Crystal record: TiHf2NbC2 (Pm)

TiHf2NbC2 was modelled from TiTa2NbC2 (Pm; itself made from Ta2C by substitution) by replacing Ta by Hf.

Our DFT code relaxed the cell in r2SCAN, with our DFT code's soft PAW datasets, plane waves to 500 eV, Gaussian smearing of 0.1 eV. A copy was also relaxed with PBEsol (our DFT code).

Computing times, on virtual CPUs of a shared AMD EPYC server
Method | k-points | One run
r2SCAN (our DFT code) | 8×13×8 | 2.9 min on 1 CPU
PBEsol (our DFT code) | 8×13×8 | 1.7 min on 1 CPU
r2SCAN+rVV10 (our DFT code) | 8×13×8 | 2.2 min on 1 CPU
TM (VASP) | 8×13×8 | not given
HSE06 (our DFT code) | 7×11×7 | 1.8 min on 6 CPUs
HISS (our DFT code) | 7×11×7 | 2 min on 6 CPUs
One run is the wall time to compute the 6-atom cell from scratch, at fixed geometry with those k-points, plus any analysis of its bands, orbitals and charges, which differs between methods.

The cell's proportions changed by 37% as it relaxed. The formation energy's elemental references include diamond-cubic C. The plasma energy is the unscreened one, from the bands' slopes on the Fermi surface, which was sampled on a fine grid of its own, and not on the k-mesh. It is not the plasmon's energy, which is shifted by transitions between bands. Among metals that have been measured, Drude fits to optical data mostly come within 10% of such values for simple and noble metals. They are up to about 40% lower for transition metals and their compounds, and lower still for strongly correlated ones. The mean over directions is a root mean square. Spin-orbit coupling can matter with Hf: in tests on metals with 5d elements, it lowered the plasma energy by 5% typically and 17% at most. The resistivity is only the part that phonons cause in a perfect, ordered crystal, by the Boltzmann equation with harmonic phonons and no thermal expansion. In tests, half of 74 compounds measured 1.1 to 2 times r2SCAN's value, or 1.2 to 2.1 times PBEsol's, in part from their defects. A quarter measured more, carbides often several times as much, and a few about a third less than was computed. Spin-orbit coupling is left out, and can matter with Hf: in tests with Ta, W, Re, Ir and Pt, leaving it out put the resistivity 4 to 36% low. The mean over directions is the inverse of the mean conductivity, and is near a polycrystal's value.

Monoclinic, Pm (No. 6), with a = 5.233 Å, b = 3.235 Å, c = 5.464 Å, β = 103.0°
C 1b (0.001, 1/2, 0.998), 1a (0.008, 0, 0.504)
Ti 1b (0.214, 1/2, 0.718)
Nb 1b (0.777, 1/2, 0.284)
Hf 1a (0.257, 0, 0.216), 1a (0.743, 0, 0.780)

At 0 K, PBEsol finds no imaginary vibration in a supercell of 96 atoms.

Method | Formation energy (eV/atom) | Volume per atom (Å³) | Resistivity from phonons at 300 K (mean over directions), in μΩ cm | Drude plasma energy (mean over directions), in eV
r2SCAN | −0.719 | 15.02 | n/a | 3.82
PBEsol | −0.654 | 14.64 | 27.9 | 3.68

It has no band gap in r2SCAN, and the states at the Fermi level are mainly Hf d, Ti d and Nb d. It has none in HSE06 or HISS either.